Relaxed structures: FePt6Ni

Biaxial strain was applied to FePt6Ni in the (001) plane. Positive strain is tensile. The atoms and the rest of the lattice relaxed, so that the only stress is the imposed one.

FePt6Ni (P4/mmm), -2% biaxial strain in the (001) plane, spin-polarized, relaxed in PBEsol (VASP):
{"group": "P4/mmm", "cell": {"a": 3.763, "c": 7.831}, "sites": [["Fe", "1a", 0, 0, 0], ["Ni", "1b", 0, 0, 0.5], ["Pt", "1c", 0.5, 0.5, 0], ["Pt", "1d", 0.5, 0.5, 0.5], ["Pt", "4i", 0, 0.5, 0.2497]]}

FePt6Ni (P4/mmm), -1% biaxial strain in the (001) plane, spin-polarized, relaxed in PBEsol (VASP):
{"group": "P4/mmm", "cell": {"a": 3.802, "c": 7.742}, "sites": [["Fe", "1a", 0, 0, 0], ["Ni", "1b", 0, 0, 0.5], ["Pt", "1c", 0.5, 0.5, 0], ["Pt", "1d", 0.5, 0.5, 0.5], ["Pt", "4i", 0, 0.5, 0.2495]]}

FePt6Ni (P4/mmm), +1% biaxial strain in the (001) plane, spin-polarized, relaxed in PBEsol (VASP):
{"group": "P4/mmm", "cell": {"a": 3.878, "c": 7.565}, "sites": [["Fe", "1a", 0, 0, 0], ["Ni", "1b", 0, 0, 0.5], ["Pt", "1c", 0.5, 0.5, 0], ["Pt", "1d", 0.5, 0.5, 0.5], ["Pt", "4i", 0, 0.5, 0.2493]]}

FePt6Ni (P4/mmm), +2% biaxial strain in the (001) plane, spin-polarized, relaxed in PBEsol (VASP):
{"group": "P4/mmm", "cell": {"a": 3.917, "c": 7.474}, "sites": [["Fe", "1a", 0, 0, 0], ["Ni", "1b", 0, 0, 0.5], ["Pt", "1c", 0.5, 0.5, 0], ["Pt", "1d", 0.5, 0.5, 0.5], ["Pt", "4i", 0, 0.5, 0.2493]]}

FePt6Ni (P4/mmm), +2% biaxial strain in the (001) plane, other dimensions held, spin-polarized, relaxed in PBEsol (VASP):
{"group": "P4/mmm", "cell": {"a": 3.917, "c": 7.655}, "sites": [["Fe", "1a", 0, 0, 0], ["Ni", "1b", 0, 0, 0.5], ["Pt", "1c", 0.5, 0.5, 0], ["Pt", "1d", 0.5, 0.5, 0.5], ["Pt", "4i", 0, 0.5, 0.2491]]}
